Relaxed structures: HfTiS4

Biaxial strain was applied to HfTiS4 in the (0001) plane. Positive strain is tensile. The atoms and the rest of the lattice relaxed, so that the only stress is the imposed one.

HfTiS4 (P-3m1), -2% biaxial strain in the (0001) plane, relaxed in PBE+D3(BJ) (GPAW):
{"group": "P-3m1", "cell": {"a": 3.429, "c": 11.343}, "sites": [["Hf", "1a", 0, 0, 0], ["S", "2d", "1/3", "2/3", 0.1355], ["S", "2d", "1/3", "2/3", 0.6235], ["Ti", "1b", 0, 0, 0.5]]}

HfTiS4 (P-3m1), -1% biaxial strain in the (0001) plane, relaxed in PBE+D3(BJ) (GPAW):
{"group": "P-3m1", "cell": {"a": 3.464, "c": 11.307}, "sites": [["Hf", "1a", 0, 0, 0], ["S", "2d", "1/3", "2/3", 0.1346], ["S", "2d", "1/3", "2/3", 0.6226], ["Ti", "1b", 0, 0, 0.5]]}

HfTiS4 (P-3m1), +1% biaxial strain in the (0001) plane, relaxed in PBE+D3(BJ) (GPAW):
{"group": "P-3m1", "cell": {"a": 3.534, "c": 11.224}, "sites": [["Hf", "1a", 0, 0, 0], ["S", "2d", "1/3", "2/3", 0.1328], ["S", "2d", "1/3", "2/3", 0.6209], ["Ti", "1b", 0, 0, 0.5]]}

HfTiS4 (P-3m1), +2% biaxial strain in the (0001) plane, relaxed in PBE+D3(BJ) (GPAW):
{"group": "P-3m1", "cell": {"a": 3.569, "c": 11.177}, "sites": [["Hf", "1a", 0, 0, 0], ["S", "2d", "1/3", "2/3", 0.132], ["S", "2d", "1/3", "2/3", 0.62], ["Ti", "1b", 0, 0, 0.5]]}

HfTiS4 (P-3m1), +2% biaxial strain in the (0001) plane, other dimensions held, relaxed in PBE+D3(BJ) (GPAW):
{"group": "P-3m1", "cell": {"a": 3.569, "c": 11.267}, "sites": [["Hf", "1a", 0, 0, 0], ["S", "2d", "1/3", "2/3", 0.1311], ["S", "2d", "1/3", "2/3", 0.6192], ["Ti", "1b", 0, 0, 0.5]]}
